Relaxed structures: VRuAs

In VRuAs, every V atom was replaced by Nb or Ta. Each began in the structure of VRuAs, and the atoms and the lattice relaxed within its symmetry.

VRuAs (F-43m), relaxed in LDA (Quantum ESPRESSO):
{"group": "F-43m", "cell": {"a": 5.686}, "sites": [["As", "4b", 0, 0, 0.5], ["Ru", "4c", 0.25, 0.25, 0.25], ["V", "4a", 0, 0, 0]]}

VRuAs (F-43m), relaxed in MS-B86bl (VASP):
{"group": "F-43m", "cell": {"a": 5.755}, "sites": [["As", "4b", 0, 0, 0.5], ["Ru", "4c", 0.25, 0.25, 0.25], ["V", "4a", 0, 0, 0]]}

VRuAs (F-43m), relaxed in MS2 (GPAW):
{"group": "F-43m", "cell": {"a": 5.74}, "sites": [["As", "4b", 0, 0, 0.5], ["Ru", "4c", 0.25, 0.25, 0.25], ["V", "4a", 0, 0, 0]]}

NbRuAs (F-43m), relaxed in MS-B86bl (VASP):
{"group": "F-43m", "cell": {"a": 5.925}, "sites": [["As", "4b", 0, 0, 0.5], ["Nb", "4a", 0, 0, 0], ["Ru", "4c", 0.25, 0.25, 0.25]]}

NbRuAs (F-43m), relaxed in MS2 (GPAW):
{"group": "F-43m", "cell": {"a": 5.906}, "sites": [["As", "4b", 0, 0, 0.5], ["Nb", "4a", 0, 0, 0], ["Ru", "4c", 0.25, 0.25, 0.25]]}

TaRuAs (F-43m), relaxed in MS-B86bl (VASP):
{"group": "F-43m", "cell": {"a": 5.925}, "sites": [["As", "4b", 0, 0, 0.5], ["Ru", "4c", 0.25, 0.25, 0.25], ["Ta", "4a", 0, 0, 0]]}

TaRuAs (F-43m), relaxed in MS2 (GPAW):
{"group": "F-43m", "cell": {"a": 5.905}, "sites": [["As", "4b", 0, 0, 0.5], ["Ru", "4c", 0.25, 0.25, 0.25], ["Ta", "4a", 0, 0, 0]]}

TaRuAs (F-43m), held on the lattice of VRuAs, relaxed in r2SCAN (VASP):
{"group": "F-43m", "cell": {"a": 5.755}, "sites": [["As", "4b", 0, 0, 0.5], ["Ru", "4c", 0.25, 0.25, 0.25], ["Ta", "4a", 0, 0, 0]]}

TaRuAs (F-43m), held on the lattice of VRuAs, relaxed in PBEsol (VASP):
{"group": "F-43m", "cell": {"a": 5.723}, "sites": [["As", "4b", 0, 0, 0.5], ["Ru", "4c", 0.25, 0.25, 0.25], ["Ta", "4a", 0, 0, 0]]}

TaRuAs (F-43m), held on the lattice of VRuAs, relaxed in LDA (Quantum ESPRESSO):
{"group": "F-43m", "cell": {"a": 5.685}, "sites": [["As", "4b", 0, 0, 0.5], ["Ru", "4c", 0.25, 0.25, 0.25], ["Ta", "4a", 0, 0, 0]]}

TaRuAs (F-43m), held on the lattice of VRuAs, relaxed in MS-B86bl (VASP):
{"group": "F-43m", "cell": {"a": 5.755}, "sites": [["As", "4b", 0, 0, 0.5], ["Ru", "4c", 0.25, 0.25, 0.25], ["Ta", "4a", 0, 0, 0]]}

TaRuAs (F-43m), held on the lattice of VRuAs, relaxed in MS2 (GPAW):
{"group": "F-43m", "cell": {"a": 5.739}, "sites": [["As", "4b", 0, 0, 0.5], ["Ru", "4c", 0.25, 0.25, 0.25], ["Ta", "4a", 0, 0, 0]]}
